Crystal record: MgAu2Al (Cm)

The starting structure is a calculated one from the Alexandria database (agm003168261).

r2SCAN: meta-GGA DFT (our DFT code), gave the structure
PBEsol: plane-wave DFT (our DFT code), relaxed for itself

Computing times, on virtual CPUs of a shared AMD EPYC server
Method | k-points | One run
r2SCAN (our DFT code) | 13×13×9 | 1.7 min on 1 CPU
r2SCAN (VASP) | 13×13×9 | not given
PBEsol (our DFT code) | 13×13×9 | 71 s on 1 CPU
r2SCAN+SOC (our DFT code) | 13×13×9 | 2.8 min on 6 CPUs
HSE06 (our DFT code) | 11×11×7 | 53 s on 6 CPUs
HISS+SOC (our DFT code) | 11×11×7 | 2.9 min on 16 CPUs
One run is the wall time to compute the 4-atom cell from scratch, at fixed geometry with those k-points, plus any analysis of its bands, orbitals and charges, which differs between methods.

The plasma energy is the unscreened one, from the bands' slopes on the Fermi surface, which was sampled on a fine grid of its own, and not on the k-mesh. It is not the plasmon's energy, which is shifted by transitions between bands. Among metals that have been measured, Drude fits to optical data mostly come within 10% of such values for simple and noble metals. They are up to about 40% lower for transition metals and their compounds, and lower still for strongly correlated ones. The mean over directions is a root mean square. Spin-orbit coupling can matter with Au: in tests on metals with 5d elements, it lowered the plasma energy by 5% typically and 17% at most. The product ρλ of resistivity and mean free path follows from the Fermi surface alone, which was sampled on a fine grid of its own, and not on the k-mesh. It assumes one mean free path λ for all electrons, and gives neither ρ nor λ by itself. The smaller it is, the less resistivity a thin film's or wire's surfaces add. As a guide to real films it is rough: among metals that have been measured, fits to resistivity against thickness match it for some, and are larger for most, at times tenfold. The mean over directions is a harmonic one. Spin-orbit coupling can matter with Au: in tests on W and Pt, it raised ρλ by 10 to 25%.

data_MgAu2Al
_symmetry_space_group_name_H-M 'Cm'
_symmetry_Int_Tables_number 8
_cell_length_a 9.292
_cell_length_b 3.358
_cell_length_c 4.491
_cell_angle_alpha 90
_cell_angle_beta 104.11
_cell_angle_gamma 90
loop_
_atom_site_label
_atom_site_fract_x
_atom_site_fract_y
_atom_site_fract_z
Mg1 0.0012 0 0.9995
Al1 0.2399 0 0.6466
Au1 0.7414 0 0.1547
Au2 0.5049 0 0.5107

At 0 K, PBEsol finds no imaginary vibration in a supercell of 192 atoms.

Formation energy (eV/atom): r2SCAN gives −0.457, PBEsol gives −0.469
Volume per atom (Å³): r2SCAN gives 16.99, PBEsol gives 16.76
Drude plasma energy (mean over directions), in eV: r2SCAN gives 6.78, PBEsol gives 6.69
Resistivity times mean free path, ρλ (mean over directions), in 10⁻¹⁶ Ω m²: r2SCAN gives 13.0, PBEsol gives 12.8

It has no band gap in r2SCAN. It has none in HSE06 or HISS+SOC either. Local-orbital PBEsol in the program CP2K has no result, as it failed a test of convergence. The force field EAM has no result, as it relaxes the crystal to another structure.